Relaxed structures: ZnIn2S4

In ZnIn2S4, every S atom was replaced by O, Se or Te. Each began in the structure of ZnIn2S4, and the atoms and the lattice relaxed within its symmetry.

ZnIn2O4 (Fd-3m), relaxed in PBEsol (GPAW):
{"group": "Fd-3m", "origin": 2, "cell": {"a": 8.918}, "sites": [["In", "16c", 0, 0, 0], ["O", "32e", 0.0058, 0.0058, 0.2442], ["Zn", "8b", 0.125, 0.125, 0.625]]}

ZnIn2Se4 (Fd-3m), relaxed in PBEsol (GPAW):
{"group": "Fd-3m", "origin": 2, "cell": {"a": 11.109}, "sites": [["In", "16d", 0, 0, 0.5], ["Se", "32e", 0.0042, 0.0042, 0.7458], ["Zn", "8a", 0.125, 0.125, 0.125]]}

ZnIn2Te4 (Fd-3m), relaxed in PBEsol (GPAW):
{"group": "Fd-3m", "origin": 2, "cell": {"a": 11.961}, "sites": [["In", "16c", 0, 0, 0], ["Te", "32e", 0.004, 0.004, 0.246], ["Zn", "8b", 0.125, 0.125, 0.625]]}

ZnIn2Se4 (Fd-3m), held on the lattice of ZnIn2S4, relaxed in PBEsol (GPAW):
{"group": "Fd-3m", "origin": 2, "cell": {"a": 10.579}, "sites": [["In", "16c", 0, 0, 0], ["Se", "32e", 0.0023, 0.0023, 0.2477], ["Zn", "8b", 0.125, 0.125, 0.625]]}
